Fe2IrNi3B6 (Amm2)

Fe2IrNi3B6 was derived from Fe2CoNi3B6 (Amm2; itself made from NiB by substitution) by replacing Co by Ir.

PBEsol: plane-wave DFT (VASP), gave the structure
SevenNet-0: machine-learned potential, relaxed for itself
r2SCAN: meta-GGA DFT (VASP), at the PBEsol geometry

Computing times, on virtual CPUs of a shared server
Method | k-points | Work | Runs | Total CPU time
PBEsol (VASP) | 11×6×6 | 3 cells of 12 atoms, relaxed | 28 | 3.2 h
r2SCAN (VASP) | 11×6×6 | 2 cells of 12 atoms, fixed geometry | 11 | 2 h
SevenNet-0 | n/a | 3 cells of 12 atoms, relaxed, some with phonons and elastic constants | 179 | 2.2 min
This crystal was computed as one of a series. A total includes any relaxation, mostly from another method's geometry, and further runs for band edges, spin states, other properties or references, whose cells and meshes can differ.

The density of states is a broadened average over interpolated bands, and can be 20% or more from the value at the Fermi level itself. Bulk Fe2IrNi3B6 was computed with parallel spins. At its relaxed geometry under PBEsol, one antiparallel start ends about 25 meV per magnetic atom higher, and no other order was tried.

The crystal is orthorhombic, Amm2 (No. 38), with a = 3.055 Å, b = 8.777 Å, c = 7.364 Å. Its sites are B 4d (0, 0.172, 0.076), 4e (1/2, 0.325, 0.430), 2a (0, 0, 0.562), 2b (1/2, 0, 0.428); Fe 4d (0, 0.165, 0.358); Ir 2a (0, 0, 0.853); Ni 4e (1/2, 0.327, 0.140), 2b (1/2, 0, 0.148).

Property | Method and value
Formation energy (eV/atom) | PBEsol gives −0.316, SevenNet-0 gives −0.283
Spin moment per atom (μB) | PBEsol gives 0.21, r2SCAN gives 0.30
Volume per atom (Å³) | PBEsol gives 8.23, SevenNet-0 gives 8.45
Bulk modulus (GPa) | SevenNet-0 gives 249
Density of states within 0.4 eV of E_F (states/eV per atom) | PBEsol gives 0.45, r2SCAN gives 0.29

It has no band gap in PBEsol, and the states at the Fermi level are mainly Fe d and Ni d.

At 0 K, SevenNet-0 finds no imaginary vibration in a supercell of 24 atoms.